Computed properties of Hf2TiMoSi2 (P21/m)

The starting structure is that of HfMoSi (Pnma), with 1/2 of the Mo replaced by Ti in one ordered arrangement.

How was it computed?
Structure relaxed by PBE in the program GPAW. Also run on that structure: LDA (VASP). Relaxed separately: the machine-learned potential MACE-MPA-0.

Computing times, on virtual CPUs of a shared server
Method | k-points | One run
PBE (GPAW) | 5×9×4 | 3.7 min on 8 CPUs
LDA (VASP) | 5×9×4 | not given
MACE-MPA-0 | n/a | under 1 s on 1 CPU
One run is the wall time to compute the 12-atom cell from scratch, at fixed geometry with those k-points, plus any analysis of its bands, orbitals and charges, which differs between methods.

The density of states is a broadened average over interpolated bands, and can be 20% or more from the value at the Fermi level itself. Bulk Hf2TiMoSi2 was computed with parallel spins. At its relaxed geometry under PBE, one antiparallel start ends within 15 meV per magnetic atom, so the true order is left open.

What does the calculation predict?
Formation energy (eV/atom): PBE gives −0.716, MACE-MPA-0 gives −0.723
Spin moment per atom (μB): PBE gives 0.09, LDA gives 0.00
Volume per atom (Å³): PBE gives 17.00, MACE-MPA-0 gives 16.73
Bulk modulus (GPa): MACE-MPA-0 gives 177
Density of states within 0.4 eV of E_F (states/eV per atom): PBE gives 0.58, LDA gives 0.64

It has no band gap in PBE, and the states at the Fermi level are mainly Ti d and Hf d.

What is known of its stability?
At 0 K, MACE-MPA-0 finds no imaginary vibration in a supercell of 48 atoms.

Where are the atoms?
The crystal is monoclinic (P21/m). Its primitive cell in fractional coordinates:
a, b, c = 6.935, 3.568, 8.244 Å; α, β, γ = 90°, 89.6°, 90°
Si 0.2572 0.25 0.6378
Si 0.7428 0.75 0.3622
Si 0.7549 0.25 0.8606
Si 0.2451 0.75 0.1394
Ti 0.8708 0.75 0.0623
Ti 0.1292 0.25 0.9377
Mo 0.3692 0.75 0.4398
Mo 0.6308 0.25 0.5602
Hf 0.0457 0.25 0.3336
Hf 0.9543 0.75 0.6664
Hf 0.5401 0.25 0.1684
Hf 0.4599 0.75 0.8316